Relaxed structures: Zr4Sn8S11ClSe12

A second Cl atom was put on S sites at different distances from the first, in Cl-doped ZrSn2S3Se3. All runs used one cell of 36 atoms, in which the atoms and the lattice relaxed.

Zr4Sn8S11ClSe12 (P3m1), relaxed in r2SCAN+D3(BJ) (our DFT code):
{"group": "P3m1", "cell": {"a": 7.509, "c": 18.257}, "sites": [["Cl", "1a", 0, 0, 0.7508], ["S", "1a", 0, 0, 0.4113], ["S", "1c", "2/3", "1/3", 0.2575], ["S", "3d", 0.0006, 0.5003, 0.4113], ["S", "3d", 0.1665, 0.3331, 0.2572], ["S", "3d", 0.502, 0.0041, 0.7461], ["Se", "1a", 0, 0, 0.0897], ["Se", "1c", "2/3", "1/3", 0.5721], ["Se", "1c", "2/3", "1/3", 0.915], ["Se", "3d", 0, 0.5, 0.0898], ["Se", "3d", 0.1661, 0.3323, 0.5807], ["Se", "3d", 0.1668, 0.3337, 0.915], ["Sn", "1b", "1/3", "2/3", 0.0026], ["Sn", "1b", "1/3", "2/3", 0.6691], ["Sn", "3d", 0.3335, 0.1667, 0.0024], ["Sn", "3d", 0.3476, 0.1738, 0.6626], ["Zr", "1b", "1/3", "2/3", 0.3338], ["Zr", "3d", 0.3332, 0.1666, 0.3341]]}

Zr4Sn8S11ClSe12 (P3m1), relaxed in rVV10 (our DFT code):
{"group": "P3m1", "cell": {"a": 7.646, "c": 18.101}, "sites": [["Cl", "1a", 0, 0, 0.755], ["S", "1a", 0, 0, 0.4119], ["S", "1c", "2/3", "1/3", 0.2567], ["S", "3d", 0.0006, 0.5003, 0.4119], ["S", "3d", 0.1665, 0.3331, 0.2564], ["S", "3d", 0.5021, 0.0041, 0.7507], ["Se", "1a", 0, 0, 0.0917], ["Se", "1c", "2/3", "1/3", 0.57], ["Se", "1c", "2/3", "1/3", 0.9104], ["Se", "3d", 0.1665, 0.333, 0.5789], ["Se", "3d", 0.1671, 0.3343, 0.9105], ["Se", "3d", 0.5001, 0.0001, 0.092], ["Sn", "1b", "1/3", "2/3", 0.0016], ["Sn", "1b", "1/3", "2/3", 0.6712], ["Sn", "3d", 0.3335, 0.1668, 0.0011], ["Sn", "3d", 0.3477, 0.1739, 0.6638], ["Zr", "1b", "1/3", "2/3", 0.3337], ["Zr", "3d", 0.333, 0.1665, 0.334]]}

Zr4Sn8S11ClSe12 (P3m1), relaxed in r2SCAN+D3(BJ)-ATM (our DFT code):
{"group": "P3m1", "cell": {"a": 7.517, "c": 18.395}, "sites": [["Cl", "1a", 0, 0, 0.7502], ["S", "1a", 0, 0, 0.4107], ["S", "1c", "2/3", "1/3", 0.2581], ["S", "3d", 0.0005, 0.5002, 0.4107], ["S", "3d", 0.1666, 0.3331, 0.2579], ["S", "3d", 0.502, 0.0041, 0.7454], ["Se", "1a", 0, 0, 0.0892], ["Se", "1c", "2/3", "1/3", 0.5726], ["Se", "1c", "2/3", "1/3", 0.9157], ["Se", "3d", 0, 0.5, 0.0893], ["Se", "3d", 0.1661, 0.3323, 0.5812], ["Se", "3d", 0.1668, 0.3336, 0.9157], ["Sn", "1b", "1/3", "2/3", 0.0027], ["Sn", "1b", "1/3", "2/3", 0.6689], ["Sn", "3d", 0.3335, 0.1667, 0.0025], ["Sn", "3d", 0.3477, 0.1738, 0.6625], ["Zr", "1b", "1/3", "2/3", 0.3339], ["Zr", "3d", 0.3332, 0.1666, 0.3341]]}

Zr4Sn8S11ClSe12 (P3m1), relaxed in LDA (CP2K):
{"group": "P3m1", "cell": {"a": 7.409, "c": 17.538}, "sites": [["Cl", "1a", 0, 0, 0.755], ["S", "1a", 0, 0, 0.4144], ["S", "1c", "2/3", "1/3", 0.255], ["S", "3d", 0.0007, 0.5004, 0.4145], ["S", "3d", 0.1665, 0.333, 0.2546], ["S", "3d", 0.5023, 0.0045, 0.7505], ["Se", "1a", 0, 0, 0.0924], ["Se", "1c", "2/3", "1/3", 0.5689], ["Se", "1c", "2/3", "1/3", 0.9105], ["Se", "3d", 0.1661, 0.3321, 0.5777], ["Se", "3d", 0.1671, 0.3342, 0.9106], ["Se", "3d", 0.5001, 0.0002, 0.0928], ["Sn", "1b", "1/3", "2/3", 0.0022], ["Sn", "1b", "1/3", "2/3", 0.6696], ["Sn", "3d", 0.3336, 0.1668, 0.0017], ["Sn", "3d", 0.3479, 0.1739, 0.6627], ["Zr", "1b", "1/3", "2/3", 0.3341], ["Zr", "3d", 0.333, 0.1665, 0.3344]]}

Zr2Sn4S5ClSe6 (Pm), close pair, relaxed in r2SCAN+D3(BJ) (our DFT code):
{"group": "Pm", "cell": {"a": 6.527, "b": 3.767, "c": 18.354, "beta": 90.22}, "sites": [["Cl", "1a", 0.8181, 0, 0.7516], ["S", "1a", 0.1673, 0, 0.2574], ["S", "1a", 0.8354, 0, 0.41], ["S", "1b", 0.3367, 0.5, 0.4095], ["S", "1b", 0.3436, 0.5, 0.7463], ["S", "1b", 0.6684, 0.5, 0.2572], ["Se", "1a", 0.1638, 0, 0.917], ["Se", "1a", 0.1742, 0, 0.5727], ["Se", "1a", 0.8326, 0, 0.0908], ["Se", "1b", 0.3318, 0.5, 0.0907], ["Se", "1b", 0.661, 0.5, 0.5814], ["Se", "1b", 0.6634, 0.5, 0.9176], ["Sn", "1a", 0.4896, 0, 0.6655], ["Sn", "1a", 0.498, 0, 0.0042], ["Sn", "1b", 0.0147, 0.5, 0.6578], ["Sn", "1b", 0.9978, 0.5, 0.0039], ["Zr", "1a", 0.5019, 0, 0.333], ["Zr", "1b", 0.0018, 0.5, 0.3335]]}

Zr2Sn4S5ClSe6 (Pm), close pair, relaxed in rVV10 (our DFT code):
{"group": "Pm", "cell": {"a": 6.644, "b": 3.835, "c": 18.194, "beta": 90.21}, "sites": [["Cl", "1b", 0.8221, 0.5, 0.7555], ["S", "1a", 0.3363, 0, 0.4101], ["S", "1a", 0.343, 0, 0.751], ["S", "1a", 0.6681, 0, 0.2564], ["S", "1b", 0.1668, 0.5, 0.2567], ["S", "1b", 0.835, 0.5, 0.4109], ["Se", "1a", 0.3313, 0, 0.093], ["Se", "1a", 0.6606, 0, 0.5794], ["Se", "1a", 0.6632, 0, 0.9134], ["Se", "1b", 0.1644, 0.5, 0.9125], ["Se", "1b", 0.1746, 0.5, 0.5703], ["Se", "1b", 0.8333, 0.5, 0.093], ["Sn", "1a", 0.0143, 0, 0.6585], ["Sn", "1a", 0.998, 0, 0.0026], ["Sn", "1b", 0.4881, 0.5, 0.6669], ["Sn", "1b", 0.4983, 0.5, 0.0033], ["Zr", "1a", 0.0012, 0, 0.3334], ["Zr", "1b", 0.5014, 0.5, 0.3329]]}

Zr2Sn4S5ClSe6 (Pm), close pair, relaxed in r2SCAN+D3(BJ)-ATM (our DFT code):
{"group": "Pm", "cell": {"a": 6.536, "b": 3.771, "c": 18.487, "beta": 90.22}, "sites": [["Cl", "1a", 0.8178, 0, 0.751], ["S", "1a", 0.1669, 0, 0.258], ["S", "1a", 0.8352, 0, 0.4094], ["S", "1b", 0.3363, 0.5, 0.4089], ["S", "1b", 0.3443, 0.5, 0.7456], ["S", "1b", 0.6681, 0.5, 0.2578], ["Se", "1a", 0.1637, 0, 0.9178], ["Se", "1a", 0.1748, 0, 0.5732], ["Se", "1a", 0.8325, 0, 0.0902], ["Se", "1b", 0.3317, 0.5, 0.0902], ["Se", "1b", 0.6613, 0.5, 0.5818], ["Se", "1b", 0.6633, 0.5, 0.9182], ["Sn", "1a", 0.4901, 0, 0.6654], ["Sn", "1a", 0.498, 0, 0.0043], ["Sn", "1b", 0.0152, 0.5, 0.6577], ["Sn", "1b", 0.9977, 0.5, 0.004], ["Zr", "1a", 0.5015, 0, 0.333], ["Zr", "1b", 0.0015, 0.5, 0.3335]]}

Zr2Sn4S5ClSe6 (Pm), close pair, relaxed in LDA (CP2K):
{"group": "Pm", "cell": {"a": 6.431, "b": 3.716, "c": 17.645, "beta": 90.33}, "sites": [["Cl", "1a", 0.8238, 0, 0.7549], ["S", "1a", 0.1676, 0, 0.255], ["S", "1a", 0.8366, 0, 0.4133], ["S", "1b", 0.3381, 0.5, 0.4127], ["S", "1b", 0.3404, 0.5, 0.7504], ["S", "1b", 0.6689, 0.5, 0.2547], ["Se", "1a", 0.1633, 0, 0.9129], ["Se", "1a", 0.1723, 0, 0.5693], ["Se", "1a", 0.8332, 0, 0.0939], ["Se", "1b", 0.3315, 0.5, 0.0939], ["Se", "1b", 0.6608, 0.5, 0.5782], ["Se", "1b", 0.662, 0.5, 0.9136], ["Sn", "1a", 0.4877, 0, 0.6654], ["Sn", "1a", 0.4977, 0, 0.004], ["Sn", "1b", 0.0138, 0.5, 0.6573], ["Sn", "1b", 0.9975, 0.5, 0.0034], ["Zr", "1a", 0.5025, 0, 0.3333], ["Zr", "1b", 0.0024, 0.5, 0.3337]]}

Zr2Sn4S5ClSe6 (P3m1), middle pair, relaxed in r2SCAN+D3(BJ) (our DFT code):
{"group": "P3m1", "cell": {"a": 7.501, "c": 18.299}, "sites": [["Cl", "1a", 0, 0, 0.4147], ["Cl", "1a", 0, 0, 0.7517], ["S", "1c", "2/3", "1/3", 0.2517], ["S", "3d", 0.1646, 0.3292, 0.2569], ["S", "3d", 0.501, 0.002, 0.4101], ["S", "3d", 0.5019, 0.0037, 0.7471], ["Se", "1a", 0, 0, 0.0902], ["Se", "1c", "2/3", "1/3", 0.5732], ["Se", "1c", "2/3", "1/3", 0.9156], ["Se", "3d", 0.0006, 0.5003, 0.0902], ["Se", "3d", 0.1665, 0.333, 0.5819], ["Se", "3d", 0.1668, 0.3335, 0.9154], ["Sn", "1b", "1/3", "2/3", 0.0027], ["Sn", "1b", "1/3", "2/3", 0.6706], ["Sn", "3d", 0.3334, 0.1667, 0.0029], ["Sn", "3d", 0.3475, 0.1738, 0.6638], ["Zr", "1b", "1/3", "2/3", 0.3317], ["Zr", "3d", 0.3458, 0.1729, 0.331]]}

Zr2Sn4S5ClSe6 (P3m1), middle pair, relaxed in rVV10 (our DFT code):
{"group": "P3m1", "cell": {"a": 7.644, "c": 18.133}, "sites": [["Cl", "1a", 0, 0, 0.4157], ["Cl", "1a", 0, 0, 0.7556], ["S", "1c", "2/3", "1/3", 0.2507], ["S", "3d", 0.1644, 0.3288, 0.2566], ["S", "3d", 0.5011, 0.0021, 0.4109], ["S", "3d", 0.5022, 0.0043, 0.7515], ["Se", "1a", 0, 0, 0.0923], ["Se", "1c", "2/3", "1/3", 0.5709], ["Se", "1c", "2/3", "1/3", 0.911], ["Se", "3d", 0.0008, 0.5004, 0.0923], ["Se", "3d", 0.1669, 0.3338, 0.5798], ["Se", "3d", 0.167, 0.334, 0.9109], ["Sn", "1b", "1/3", "2/3", 0.0014], ["Sn", "1b", "1/3", "2/3", 0.6728], ["Sn", "3d", 0.3334, 0.1667, 0.0017], ["Sn", "3d", 0.3477, 0.1738, 0.6646], ["Zr", "1b", "1/3", "2/3", 0.3315], ["Zr", "3d", 0.3469, 0.1735, 0.3311]]}

Zr2Sn4S5ClSe6 (P3m1), middle pair, relaxed in r2SCAN+D3(BJ)-ATM (our DFT code):
{"group": "P3m1", "cell": {"a": 7.51, "c": 18.431}, "sites": [["Cl", "1a", 0, 0, 0.414], ["Cl", "1a", 0, 0, 0.7511], ["S", "1c", "2/3", "1/3", 0.2522], ["S", "3d", 0.1646, 0.3292, 0.2575], ["S", "3d", 0.501, 0.002, 0.4094], ["S", "3d", 0.5018, 0.0037, 0.7464], ["Se", "1a", 0, 0, 0.0897], ["Se", "1c", "2/3", "1/3", 0.5738], ["Se", "1c", "2/3", "1/3", 0.9163], ["Se", "3d", 0.0006, 0.5003, 0.0897], ["Se", "3d", 0.1665, 0.333, 0.5824], ["Se", "3d", 0.1668, 0.3336, 0.9162], ["Sn", "1b", "1/3", "2/3", 0.0029], ["Sn", "1b", "1/3", "2/3", 0.6704], ["Sn", "3d", 0.3333, 0.1667, 0.003], ["Sn", "3d", 0.3476, 0.1738, 0.6637], ["Zr", "1b", "1/3", "2/3", 0.3317], ["Zr", "3d", 0.3459, 0.173, 0.331]]}

Zr2Sn4S5ClSe6 (P3m1), middle pair, relaxed in LDA (CP2K):
{"group": "P3m1", "cell": {"a": 7.401, "c": 17.602}, "sites": [["Cl", "1a", 0, 0, 0.4167], ["Cl", "1a", 0, 0, 0.7561], ["S", "1c", "2/3", "1/3", 0.2488], ["S", "3d", 0.1646, 0.3292, 0.254], ["S", "3d", 0.501, 0.002, 0.4126], ["S", "3d", 0.5022, 0.0043, 0.7519], ["Se", "1a", 0, 0, 0.0928], ["Se", "1c", "2/3", "1/3", 0.5705], ["Se", "1c", "2/3", "1/3", 0.9112], ["Se", "3d", 0.0004, 0.5002, 0.093], ["Se", "3d", 0.1667, 0.3334, 0.5795], ["Se", "3d", 0.167, 0.334, 0.9111], ["Sn", "1b", "1/3", "2/3", 0.0021], ["Sn", "1b", "1/3", "2/3", 0.672], ["Sn", "3d", 0.3335, 0.1667, 0.0021], ["Sn", "3d", 0.3477, 0.1739, 0.6643], ["Zr", "1b", "1/3", "2/3", 0.3317], ["Zr", "3d", 0.3456, 0.1728, 0.3309]]}

Zr2Sn4S5ClSe6 (Cm), far pair, relaxed in r2SCAN+D3(BJ) (our DFT code):
{"group": "Cm", "cell": {"a": 12.992, "b": 7.502, "c": 18.302, "beta": 90.02}, "sites": [["Cl", "2a", 0.166, 0.5, 0.5856], ["Cl", "2a", 0.1671, 0, 0.2481], ["S", "2a", 0.1676, 0, 0.59], ["S", "2a", 0.1689, 0.5, 0.2529], ["S", "2a", 0.3311, 0.5, 0.743], ["S", "2a", 0.3329, 0, 0.7486], ["S", "4b", 0.0841, 0.2527, 0.7432], ["S", "4b", 0.4158, 0.2478, 0.59], ["S", "4b", 0.416, 0.2526, 0.2528], ["Se", "2a", 0.1662, 0, 0.9099], ["Se", "2a", 0.1665, 0.5, 0.9097], ["Se", "2a", 0.3332, 0.5, 0.0845], ["Se", "2a", 0.3334, 0, 0.0844], ["Se", "2a", 0.3335, 0, 0.4181], ["Se", "2a", 0.334, 0.5, 0.4265], ["Se", "4b", 0.0832, 0.2503, 0.0845], ["Se", "4b", 0.0838, 0.2496, 0.418], ["Se", "4b", 0.4167, 0.2504, 0.9098], ["Sn", "2a", 0.0003, 0.5, 0.3296], ["Sn", "2a", 0.4935, 0.5, 0.3357], ["Sn", "2a", 0.4998, 0.5, 0.9974], ["Sn", "2a", 0.5, 0, 0.997], ["Sn", "4b", 0.2499, 0.2502, 0.9971], ["Sn", "4b", 0.254, 0.2605, 0.3361], ["Zr", "2a", 0.4934, 0, 0.6694], ["Zr", "2a", 0.4998, 0.5, 0.668], ["Zr", "4b", 0.2528, 0.2404, 0.6691]]}

Zr2Sn4S5ClSe6 (Cm), far pair, relaxed in rVV10 (our DFT code):
{"group": "Cm", "cell": {"a": 13.239, "b": 7.645, "c": 18.133, "beta": 90.01}, "sites": [["Cl", "2a", 0.166, 0.5, 0.5846], ["Cl", "2a", 0.1671, 0, 0.2443], ["S", "2a", 0.1679, 0, 0.589], ["S", "2a", 0.1689, 0.5, 0.2487], ["S", "2a", 0.3311, 0.5, 0.7431], ["S", "2a", 0.333, 0, 0.7496], ["S", "4b", 0.0843, 0.2529, 0.7434], ["S", "4b", 0.4156, 0.2523, 0.2484], ["S", "4b", 0.416, 0.2475, 0.5891], ["Se", "2a", 0.166, 0, 0.9079], ["Se", "2a", 0.1666, 0.5, 0.9075], ["Se", "2a", 0.3331, 0.5, 0.0892], ["Se", "2a", 0.3337, 0, 0.4204], ["Se", "2a", 0.3337, 0, 0.0888], ["Se", "2a", 0.3341, 0.5, 0.4289], ["Se", "4b", 0.0831, 0.2509, 0.0891], ["Se", "4b", 0.0834, 0.2499, 0.4202], ["Se", "4b", 0.4167, 0.2508, 0.9076], ["Sn", "2a", 0.0001, 0.5, 0.3278], ["Sn", "2a", 0.4934, 0.5, 0.3345], ["Sn", "2a", 0.4998, 0.5, 0.999], ["Sn", "2a", 0.5, 0, 0.9979], ["Sn", "4b", 0.2499, 0.2502, 0.9983], ["Sn", "4b", 0.2539, 0.2607, 0.3355], ["Zr", "2a", 0, 0, 0.6681], ["Zr", "2a", 0.4929, 0, 0.6692], ["Zr", "4b", 0.2533, 0.2394, 0.669]]}

Zr2Sn4S5ClSe6 (Cm), far pair, relaxed in r2SCAN+D3(BJ)-ATM (our DFT code):
{"group": "Cm", "cell": {"a": 13.008, "b": 7.511, "c": 18.435, "beta": 90.02}, "sites": [["Cl", "2a", 0.3331, 0.5, 0.7513], ["Cl", "2a", 0.334, 0, 0.4137], ["S", "2a", 0.1671, 0.5, 0.252], ["S", "2a", 0.1689, 0, 0.2576], ["S", "2a", 0.3311, 0, 0.7464], ["S", "2a", 0.3323, 0.5, 0.4094], ["S", "4b", 0.0839, 0.2473, 0.7465], ["S", "4b", 0.0841, 0.2522, 0.4093], ["S", "4b", 0.4159, 0.2473, 0.2574], ["Se", "2a", 0.166, 0, 0.574], ["Se", "2a", 0.1665, 0.5, 0.5824], ["Se", "2a", 0.1666, 0.5, 0.9164], ["Se", "2a", 0.1668, 0, 0.9162], ["Se", "2a", 0.3335, 0, 0.0898], ["Se", "2a", 0.3338, 0.5, 0.0896], ["Se", "4b", 0.0833, 0.2496, 0.0897], ["Se", "4b", 0.4162, 0.2505, 0.5825], ["Se", "4b", 0.4168, 0.2497, 0.9162], ["Sn", "2a", 0, 0.5, 0.0032], ["Sn", "2a", 0.0002, 0, 0.0027], ["Sn", "2a", 0.0066, 0, 0.6642], ["Sn", "2a", 0.4997, 0, 0.6702], ["Sn", "4b", 0.2461, 0.2395, 0.6638], ["Sn", "4b", 0.2501, 0.2498, 0.003], ["Zr", "2a", 0.0002, 0, 0.3319], ["Zr", "2a", 0.0066, 0.5, 0.3306], ["Zr", "4b", 0.2471, 0.2596, 0.3308]]}

Zr2Sn4S5ClSe6 (Cm), far pair, relaxed in LDA (CP2K):
{"group": "Cm", "cell": {"a": 12.819, "b": 7.403, "c": 17.604, "beta": 90.0}, "sites": [["Cl", "2a", 0.1662, 0.5, 0.5836], ["Cl", "2a", 0.1668, 0, 0.2436], ["S", "2a", 0.1679, 0, 0.5875], ["S", "2a", 0.1689, 0.5, 0.2482], ["S", "2a", 0.3313, 0.5, 0.7459], ["S", "2a", 0.3331, 0, 0.7515], ["S", "4b", 0.0843, 0.2527, 0.7461], ["S", "4b", 0.4157, 0.2529, 0.248], ["S", "4b", 0.4161, 0.2477, 0.5875], ["Se", "2a", 0.1663, 0, 0.9074], ["Se", "2a", 0.1668, 0.5, 0.9069], ["Se", "2a", 0.3331, 0.5, 0.089], ["Se", "2a", 0.3333, 0, 0.4207], ["Se", "2a", 0.3338, 0, 0.0886], ["Se", "2a", 0.334, 0.5, 0.429], ["Se", "4b", 0.0831, 0.251, 0.0888], ["Se", "4b", 0.0834, 0.2492, 0.4204], ["Se", "4b", 0.4167, 0.2507, 0.907], ["Sn", "2a", 0, 0.5, 0.9973], ["Sn", "2a", 0.0001, 0.5, 0.3285], ["Sn", "2a", 0.4932, 0.5, 0.3348], ["Sn", "2a", 0.4998, 0.5, 0.9984], ["Sn", "4b", 0.25, 0.2503, 0.9979], ["Sn", "4b", 0.2537, 0.2606, 0.3357], ["Zr", "2a", 0.0001, 0, 0.6681], ["Zr", "2a", 0.4936, 0, 0.6695], ["Zr", "4b", 0.253, 0.2405, 0.6693]]}

ZrSn2S3Se3 (P3m1), relaxed in r2SCAN+D3(BJ)-ATM (our DFT code):
{"group": "P3m1", "cell": {"a": 3.749, "c": 18.37}, "sites": [["S", "1b", "1/3", "2/3", 0.4109], ["S", "1b", "1/3", "2/3", 0.7456], ["S", "1c", "2/3", "1/3", 0.2578], ["Se", "1b", "1/3", "2/3", 0.0883], ["Se", "1c", "2/3", "1/3", 0.5804], ["Se", "1c", "2/3", "1/3", 0.9143], ["Sn", "1a", 0, 0, 0.0013], ["Sn", "1a", 0, 0, 0.6671], ["Zr", "1a", 0, 0, 0.3343]]}

ZrSn2S3Se3 (P3m1), relaxed in LDA (CP2K):
{"group": "P3m1", "cell": {"a": 3.698, "c": 17.508}, "sites": [["S", "1b", "1/3", "2/3", 0.2484], ["S", "1b", "1/3", "2/3", 0.5858], ["S", "1c", "2/3", "1/3", 0.7455], ["Se", "1b", "1/3", "2/3", 0.9091], ["Se", "1c", "2/3", "1/3", 0.0916], ["Se", "1c", "2/3", "1/3", 0.4221], ["Sn", "1a", 0, 0, 0.0004], ["Sn", "1a", 0, 0, 0.3314], ["Zr", "1a", 0, 0, 0.6657]]}
